Computed properties of Co6AgIrAl8 (Pm-3m)

Co6AgIrAl8 was modelled from CoAl (Pm-3m) by replacing 25% of the Co by Pt in an ordered pattern, then replacing Pt by Ag, then replacing 50% of the Ag by Ir in an ordered pattern.

How was it computed?
Structure relaxed by PBEsol in the program VASP. Also run on that structure: r2SCAN (GPAW). Relaxed separately: the machine-learned potential PET-OMat-S.

Computing times, on virtual CPUs of a shared Intel Xeon server
Method | k-points | One run
PBEsol (VASP) | 6×6×6 | not given
r2SCAN (GPAW) | 6×6×6 | 9.3 min on 8 CPUs
r2SCAN-L (VASP) | 6×6×6 | not given
PET-OMat-S | n/a | under 1 s on 1 CPU
PBEsol+DMFT (w2dynamics) | 8×8×8 | not given
One run is the wall time to compute the 16-atom cell from scratch, at fixed geometry with those k-points, plus any analysis of its bands, orbitals and charges, which differs between methods. DMFT's k-points and times are for primitive cells, which can have fewer atoms, and one run covers its bands and all the iterations of its loop.

The spins were started parallel, and another order may lie lower.

Where are the atoms?
The crystal is cubic (Pm-3m). Its primitive cell in POSCAR format:
Co6AgIrAl8
1.0
0 0 5.7962
0 5.7962 0
-5.7962 0 0
Al Ir Ag Co
8 1 1 6
Direct
0.2473 0.2473 0.7527
0.7527 0.7527 0.2473
0.2473 0.7527 0.2473
0.7527 0.2473 0.7527
0.2473 0.2473 0.2473
0.7527 0.7527 0.7527
0.7527 0.2473 0.2473
0.2473 0.7527 0.7527
0 0 0
0.5 0.5 0.5
0 0.5 0.5
0.5 0 0
0.5 0.5 0
0 0 0.5
0 0.5 0
0.5 0 0.5

What does the calculation predict?
Property | Method and value
Formation energy (eV/atom) | PBEsol gives −0.531, PET-OMat-S gives −0.513
Spin moment per atom (μB) | PBEsol gives 0.09, r2SCAN gives 0.18
Volume per atom (Å³) | PBEsol gives 12.17, PET-OMat-S gives 12.54
Bulk modulus (GPa) | PET-OMat-S gives 163

It has no band gap in PBEsol, and the states at the Fermi level are mainly Co d. With 8×8×8 k-points in place of 6×6×6, PBEsol converged to another spin state. Dynamical mean-field theory (PBEsol+DMFT in w2dynamics; U = 7.3 eV and J = 0.88 eV on Co d) describes the paramagnet at 600 K. Such results depend on U and J. The paramagnet is a Fermi liquid. It has a mass enhancement of 1.5 and no large unscreened d moment.

What is known of its stability?
At 0 K, PET-OMat-S finds no imaginary vibration at the zone centre. Its PBEsol energy of mixing from Co3AgAl4 and Co3IrAl4 in the Im-3m structure is +4 meV/atom.